Relaxed structures: Ge2Si5

In Ge2Si5, one Si atom in 30 (site 3 of 5) was replaced by Al, Ga or Sn. All runs used one cell of 42 atoms, in which the atoms and the lattice relaxed.

Ge2Si5 (C2/m), relaxed in r2SCAN:
{"group": "C2/m", "cell": {"a": 16.949, "b": 3.897, "c": 9.52, "beta": 111.98}, "sites": [["Ge", "4i", 0.0677, 0, 0.836], ["Ge", "4i", 0.2136, 0, 0.0216], ["Si", "4i", 0.0038, 0.5, 0.126], ["Si", "4i", 0.0712, 0, 0.5863], ["Si", "4i", 0.1413, 0.5, 0.5512], ["Si", "4i", 0.1449, 0.5, 0.3053], ["Si", "4i", 0.2162, 0, 0.2748]]}

Al substituting for Si (site 3 of 5) in Ge2Si5 (C2/m), 1 in 30, relaxed in r2SCAN:
42
Lattice="3.5851 0 -8.8503 -8.5071 -5.8448 0.003 -8.5071 5.8448 0.003" pbc="T T T"
Ge -1.372 -1.943 -8.654
Ge -1.372 1.943 -8.654
Ge -9.887 0 -8.616
Si -5.307 -3.913 -7.764
Si -5.307 3.913 -7.764
Si -5.31 0 -7.736
Ge -6.667 -1.958 -7.389
Ge 1.838 0 -7.432
Ge -6.667 1.958 -7.389
Si -2.244 -1.97 -6.415
Si -10.741 0 -6.387
Si -2.244 1.97 -6.415
Si -3.58 -3.905 -6.151
Si -3.551 0 -6.158
Si -3.58 3.905 -6.151
Si -7.629 -1.944 -5.179
Al 0.883 0 -5.181
Si -7.629 1.944 -5.179
Si -8.974 -3.85 -4.871
Si -8.924 0 -4.866
Si -8.974 3.85 -4.871
Si -4.475 -3.898 -3.951
Si -4.495 0 -3.988
Si -4.475 3.898 -3.951
Si -5.806 -1.951 -3.672
Si -5.806 1.951 -3.672
Si -14.267 0 -3.624
Si -9.876 -3.885 -2.695
Si -9.875 0 -2.692
Si -9.876 3.885 -2.695
Si -2.692 0 -2.456
Si -11.193 -1.954 -2.406
Si -11.193 1.954 -2.406
Ge -6.752 -1.945 -1.462
Ge -6.752 1.945 -1.462
Ge -15.241 0 -1.438
Si -8.104 -3.895 -1.127
Si -8.117 0 -1.113
Si -8.104 3.895 -1.127
Ge -12.065 -1.942 -0.175
Ge -3.538 0 -0.219
Ge -12.065 1.942 -0.175

Al substituting for Si (site 3 of 5) in Ge2Si5 (C2/m), 1 in 30, relaxed in PBEsol:
42
Lattice="3.5793 0 -8.8337 -8.4937 -5.8377 0.0029 -8.4937 5.8377 0.0029" pbc="T T T"
Ge -1.373 -1.94 -8.635
Ge -9.876 0 -8.592
Ge -1.373 1.94 -8.635
Si -5.295 -3.91 -7.751
Si -5.295 3.91 -7.751
Si -5.298 0 -7.72
Ge -6.652 -1.957 -7.374
Ge 1.836 0 -7.415
Ge -6.652 1.957 -7.374
Si -2.24 -1.969 -6.398
Si -10.723 0 -6.364
Si -2.24 1.969 -6.398
Si -3.573 -3.9 -6.14
Si -3.54 0 -6.147
Si -3.573 3.9 -6.14
Si -7.618 -1.942 -5.169
Al 0.879 0 -5.167
Si -7.618 1.942 -5.169
Si -8.958 -3.844 -4.859
Si -8.905 0 -4.854
Si -8.958 3.844 -4.859
Si -4.491 0 -3.986
Si -4.469 -3.892 -3.946
Si -4.469 3.892 -3.946
Si -5.796 -1.948 -3.668
Si -5.796 1.948 -3.668
Si -14.242 0 -3.62
Si -9.865 -3.881 -2.69
Si -9.863 0 -2.688
Si -9.865 3.881 -2.69
Si -2.69 0 -2.46
Si -11.177 -1.952 -2.406
Si -11.177 1.952 -2.406
Ge -6.744 -1.942 -1.462
Ge -6.744 1.942 -1.462
Ge -15.218 0 -1.436
Si -8.094 -3.891 -1.128
Si -8.11 0 -1.112
Si -8.094 3.891 -1.128
Ge -12.046 -1.939 -0.176
Ge -3.53 0 -0.223
Ge -12.046 1.939 -0.176

Al substituting for Si (site 3 of 5) in Ge2Si5 (C2/m), 1 in 30, relaxed in HSE06:
42
Lattice="3.5851 0 -8.8558 -8.5084 -5.8449 0.0025 -8.5084 5.8449 0.0025" pbc="T T T"
Ge -1.373 -1.944 -8.658
Ge -1.373 1.944 -8.658
Ge -9.888 0 -8.624
Si -5.307 -3.911 -7.765
Si -5.307 3.911 -7.765
Si -5.309 0 -7.739
Ge -6.664 -1.957 -7.392
Ge 1.846 0 -7.443
Ge -6.664 1.957 -7.392
Si -2.247 -1.97 -6.415
Si -10.743 0 -6.389
Si -2.247 1.97 -6.415
Si -3.579 -3.905 -6.155
Si -3.55 0 -6.16
Si -3.579 3.905 -6.155
Si -7.631 -1.944 -5.182
Al 0.881 0 -5.183
Si -7.631 1.944 -5.182
Si -8.977 -3.848 -4.875
Si -8.927 0 -4.868
Si -8.977 3.848 -4.875
Si -4.474 -3.897 -3.956
Si -4.496 0 -3.992
Si -4.474 3.897 -3.956
Si -5.81 -1.951 -3.675
Si -5.81 1.951 -3.675
Si -14.269 0 -3.631
Si -9.879 -3.887 -2.699
Si -9.875 0 -2.696
Si -9.879 3.887 -2.699
Si -2.696 0 -2.461
Si -11.196 -1.953 -2.412
Si -11.196 1.953 -2.412
Ge -6.755 -1.945 -1.463
Ge -6.755 1.945 -1.463
Ge -15.247 0 -1.441
Si -8.109 -3.895 -1.13
Si -8.121 0 -1.113
Si -8.109 3.895 -1.13
Ge -12.065 -1.943 -0.177
Ge -3.543 0 -0.217
Ge -12.065 1.943 -0.177

Ga substituting for Si (site 3 of 5) in Ge2Si5 (C2/m), 1 in 30, relaxed in r2SCAN:
42
Lattice="3.5808 0 -8.8423 -8.4978 -5.8387 0.0027 -8.4978 5.8387 0.0027" pbc="T T T"
Ge -1.371 -1.94 -8.645
Ge -9.876 0 -8.618
Ge -1.371 1.94 -8.645
Si -5.303 -3.91 -7.75
Si -5.303 3.91 -7.75
Si -5.303 0 -7.728
Ge -6.66 -1.956 -7.382
Ge 1.828 0 -7.396
Ge -6.66 1.956 -7.382
Si -2.233 -1.963 -6.406
Si -10.728 0 -6.387
Si -2.233 1.963 -6.406
Si -3.571 -3.898 -6.144
Si -3.546 0 -6.149
Si -3.571 3.898 -6.144
Si -7.621 -1.948 -5.175
Ga 0.879 0 -5.168
Si -7.621 1.948 -5.175
Si -8.943 -3.873 -4.871
Si -8.916 0 -4.865
Si -8.943 3.873 -4.871
Si -4.478 -3.899 -3.952
Si -4.49 0 -3.98
Si -4.478 3.899 -3.952
Si -5.802 -1.95 -3.668
Si -5.802 1.95 -3.668
Si -14.279 0 -3.643
Si -9.864 -3.883 -2.7
Si -9.866 0 -2.692
Si -9.864 3.883 -2.7
Si -11.184 -1.951 -2.411
Si -2.688 0 -2.449
Si -11.184 1.951 -2.411
Ge -6.747 -1.945 -1.459
Ge -6.747 1.945 -1.459
Ge -15.229 0 -1.446
Si -8.101 -3.894 -1.124
Si -8.11 0 -1.112
Si -8.101 3.894 -1.124
Ge -12.05 -1.942 -0.179
Ge -3.529 0 -0.209
Ge -12.05 1.942 -0.179

Ga substituting for Si (site 3 of 5) in Ge2Si5 (C2/m), 1 in 30, relaxed in PBEsol:
42
Lattice="3.5751 0 -8.8258 -8.4846 -5.8316 0.0025 -8.4846 5.8316 0.0025" pbc="T T T"
Ge -1.371 -1.936 -8.627
Ge -9.864 0 -8.595
Ge -1.371 1.936 -8.627
Si -5.291 -3.907 -7.737
Si -5.291 0 -7.712
Si -5.291 3.907 -7.737
Ge -6.645 -1.954 -7.367
Ge 1.826 0 -7.378
Ge -6.645 1.954 -7.367
Si -2.228 -1.962 -6.388
Si -10.711 0 -6.365
Si -2.228 1.962 -6.388
Si -3.564 -3.893 -6.133
Si -3.535 0 -6.138
Si -3.564 3.893 -6.133
Si -7.611 -1.946 -5.164
Ga 0.875 0 -5.155
Si -7.611 1.946 -5.164
Si -8.926 -3.869 -4.859
Si -8.898 0 -4.852
Si -8.926 3.869 -4.859
Si -4.487 0 -3.978
Si -4.474 -3.894 -3.947
Si -4.474 3.894 -3.947
Si -5.792 -1.947 -3.664
Si -5.792 1.947 -3.664
Si -14.256 0 -3.64
Si -9.852 -3.878 -2.696
Si -9.854 0 -2.688
Si -9.852 3.878 -2.696
Si -2.686 0 -2.453
Si -11.168 -1.949 -2.411
Si -11.168 1.949 -2.411
Ge -6.739 -1.942 -1.459
Ge -6.739 1.942 -1.459
Ge -15.206 0 -1.445
Si -8.092 -3.889 -1.125
Si -8.102 0 -1.111
Si -8.092 3.889 -1.125
Ge -12.03 -1.939 -0.179
Ge -3.521 0 -0.213
Ge -12.03 1.939 -0.179

Ga substituting for Si (site 3 of 5) in Ge2Si5 (C2/m), 1 in 30, relaxed in HSE06:
42
Lattice="3.5816 0 -8.8493 -8.5017 -5.8397 0.0019 -8.5017 5.8397 0.0019" pbc="T T T"
Ge -1.372 -1.942 -8.652
Ge -1.372 1.942 -8.652
Ge -9.88 0 -8.626
Si -5.304 -3.908 -7.754
Si -5.304 3.908 -7.754
Si -5.304 0 -7.732
Ge -6.659 -1.955 -7.387
Ge 1.837 0 -7.414
Ge -6.659 1.955 -7.387
Si -2.239 -1.964 -6.408
Si -10.733 0 -6.39
Si -2.239 1.964 -6.408
Si -3.547 0 -6.153
Si -3.572 -3.9 -6.149
Si -3.572 3.9 -6.149
Si -7.625 -1.947 -5.179
Ga 0.877 0 -5.17
Si -7.625 1.947 -5.179
Si -8.954 -3.867 -4.876
Si -8.922 0 -4.868
Si -8.954 3.867 -4.876
Si -4.477 -3.898 -3.957
Si -4.493 0 -3.986
Si -4.477 3.898 -3.957
Si -5.807 -1.95 -3.672
Si -5.807 1.95 -3.672
Si -14.28 0 -3.647
Si -9.87 -3.885 -2.703
Si -9.868 0 -2.697
Si -9.87 3.885 -2.703
Si -2.693 0 -2.456
Si -11.189 -1.951 -2.417
Si -11.189 1.951 -2.417
Ge -6.752 -1.945 -1.461
Ge -6.752 1.945 -1.461
Ge -15.238 0 -1.448
Si -8.108 -3.894 -1.128
Si -8.116 0 -1.113
Si -8.108 3.894 -1.128
Ge -12.053 -1.943 -0.18
Ge -3.536 0 -0.209
Ge -12.053 1.943 -0.18

Sn substituting for Si (site 3 of 5) in Ge2Si5 (C2/m), 1 in 30, relaxed in r2SCAN:
42
Lattice="3.5827 0 -8.8671 -8.5148 -5.8736 -0.0024 -8.5148 5.8736 -0.0024" pbc="T T T"
Ge -1.371 -1.963 -8.678
Ge -1.371 1.963 -8.678
Ge -9.888 0 -8.628
Si -5.308 -3.906 -7.791
Si -5.324 0 -7.756
Si -5.308 3.906 -7.791
Ge 1.889 0 -7.586
Ge -6.675 -1.961 -7.416
Ge -6.675 1.961 -7.416
Si -2.275 -1.983 -6.448
Si -10.755 0 -6.403
Si -2.275 1.983 -6.448
Si -3.587 -3.932 -6.167
Si -3.563 0 -6.176
Si -3.587 3.932 -6.167
Si -7.628 -1.932 -5.199
Sn 0.886 0 -5.207
Si -7.628 1.932 -5.199
Si -9.045 -3.783 -4.873
Si -8.94 0 -4.876
Si -9.045 3.783 -4.873
Si -4.466 -3.898 -3.96
Si -4.502 0 -4.009
Si -4.466 3.898 -3.96
Si -5.815 -1.955 -3.676
Si -5.815 1.955 -3.676
Si -14.206 0 -3.562
Si -9.897 -3.902 -2.682
Si -9.881 0 -2.698
Si -9.897 3.902 -2.682
Si -2.704 0 -2.471
Si -11.202 -1.958 -2.406
Si -11.202 1.958 -2.406
Ge -6.761 -1.947 -1.467
Ge -6.761 1.947 -1.467
Ge -15.263 0 -1.414
Si -8.098 -3.904 -1.14
Si -8.123 0 -1.117
Si -8.098 3.904 -1.14
Ge -12.085 -1.947 -0.177
Ge -3.582 0 -0.243
Ge -12.085 1.947 -0.177

Sn substituting for Si (site 3 of 5) in Ge2Si5 (C2/m), 1 in 30, relaxed in PBEsol:
42
Lattice="3.5755 0 -8.85 -8.4992 -5.8677 -0.003 -8.4992 5.8677 -0.003" pbc="T T T"
Ge -1.371 -1.962 -8.66
Ge -1.371 1.962 -8.66
Ge -9.873 0 -8.606
Si -5.294 -3.901 -7.777
Si -5.294 3.901 -7.777
Si -5.311 0 -7.74
Ge 1.888 0 -7.575
Ge -6.659 -1.96 -7.401
Ge -6.659 1.96 -7.401
Si -2.271 -1.981 -6.431
Si -10.734 0 -6.381
Si -2.271 1.981 -6.431
Si -3.579 -3.928 -6.155
Si -3.552 0 -6.166
Si -3.579 3.928 -6.155
Si -7.614 -1.931 -5.189
Sn 0.884 0 -5.196
Si -7.614 1.931 -5.189
Si -9.028 -3.778 -4.86
Si -8.919 0 -4.864
Si -9.028 3.778 -4.86
Si -4.46 -3.892 -3.955
Si -4.498 0 -4.008
Si -4.46 3.892 -3.955
Si -5.803 -1.953 -3.671
Si -5.803 1.953 -3.671
Si -14.176 0 -3.555
Si -9.883 -3.9 -2.675
Si -9.867 0 -2.695
Si -9.883 3.9 -2.675
Si -2.703 0 -2.474
Si -11.182 -1.956 -2.407
Si -11.182 1.956 -2.407
Ge -6.752 -1.943 -1.467
Ge -6.752 1.943 -1.467
Ge -15.237 0 -1.412
Si -8.085 -3.9 -1.141
Si -8.114 0 -1.116
Si -8.085 3.9 -1.141
Ge -12.063 -1.944 -0.179
Ge -3.578 0 -0.247
Ge -12.063 1.944 -0.179

Sn substituting for Si (site 3 of 5) in Ge2Si5 (C2/m), 1 in 30, relaxed in HSE06:
42
Lattice="3.5908 0 -8.8785 -8.5211 -5.8654 0.0028 -8.5211 5.8654 0.0028" pbc="T T T"
Ge -1.37 -1.96 -8.685
Ge -1.37 1.96 -8.685
Ge -9.894 0 -8.63
Si -5.303 -3.9 -7.795
Si -5.318 0 -7.761
Si -5.303 3.9 -7.795
Ge 1.894 0 -7.592
Ge -6.675 -1.958 -7.417
Ge -6.675 1.958 -7.417
Si -2.27 -1.98 -6.45
Si -10.756 0 -6.4
Si -2.27 1.98 -6.45
Si -3.585 -3.926 -6.169
Si -3.561 0 -6.179
Si -3.585 3.926 -6.169
Si -7.629 -1.93 -5.198
Sn 0.891 0 -5.213
Si -7.629 1.93 -5.198
Si -9.048 -3.779 -4.869
Si -8.945 0 -4.872
Si -9.048 3.779 -4.869
Si -4.467 -3.892 -3.965
Si -4.503 0 -4.014
Si -4.467 3.892 -3.965
Si -5.818 -1.953 -3.677
Si -5.818 1.953 -3.677
Si -14.217 0 -3.559
Si -9.904 -3.897 -2.681
Si -9.888 0 -2.696
Si -9.904 3.897 -2.681
Si -2.707 0 -2.476
Si -11.211 -1.955 -2.405
Si -11.211 1.955 -2.405
Ge -6.765 -1.944 -1.466
Ge -6.765 1.944 -1.466
Ge -15.274 0 -1.409
Si -8.109 -3.898 -1.136
Si -8.133 0 -1.114
Si -8.109 3.898 -1.136
Ge -12.091 -1.945 -0.172
Ge -3.583 0 -0.244
Ge -12.091 1.945 -0.172
